Crystal record: Li4Mg2SiSn (Cmm2)

The starting structure is that of Li2MgSi (P-43m), with half of the Si replaced by Sn in one ordered arrangement.

Method
We optimised the atoms and lattice with plane-wave PBEsol in VASP, keeping the symmetry. We then ran r2SCAN (VASP) on the result. For comparison we relaxed it with the machine-learned potential MACE-MPA-0.

Computing times, on virtual CPUs of a shared server
Method | k-points | One run
PBEsol (VASP) | 4×4×4 | 3.2 min on 1 CPU
r2SCAN (VASP) | 4×4×4 | 16 min on 1 CPU
MACE-MPA-0 | n/a | under 1 s on 1 CPU
One run is the wall time to compute the 16-atom cell from scratch, at fixed geometry with those k-points, plus any analysis of its bands, orbitals and charges, which differs between methods.

Structure
The crystal is orthorhombic (Cmm2). Its primitive cell in POSCAR format:
Li4Mg2SiSn
1.0
0 4.5952 4.5957
0 4.5952 -4.5957
-6.5556 0 0
Li Mg Si Sn
8 4 2 2
Direct
0.5 0.5 0.4926
0.5 0 0.4895
0.5 0.5 0.0078
0 0.5 0.4895
0.2641 0.7359 0.7298
0.2744 0.2744 0.2689
0.7359 0.2641 0.7298
0.7256 0.7256 0.2689
0 0 0.0119
0 0.5 0.0142
0 0 0.4855
0.5 0 0.0142
0.7473 0.2527 0.2534
0.2527 0.7473 0.2534
0.7448 0.7448 0.7452
0.2552 0.2552 0.7452

Properties
Property | Method and value
Band gap (eV) | PBEsol gives 0.00, r2SCAN gives 0.12
Formation energy (eV/atom) | PBEsol gives −0.318, MACE-MPA-0 gives −0.296
Volume per atom (Å³) | PBEsol gives 17.31, MACE-MPA-0 gives 17.64
Bulk modulus (GPa) | MACE-MPA-0 gives 40

It has no band gap in PBEsol.

Stability
At 0 K, MACE-MPA-0 finds no imaginary vibration at the zone centre.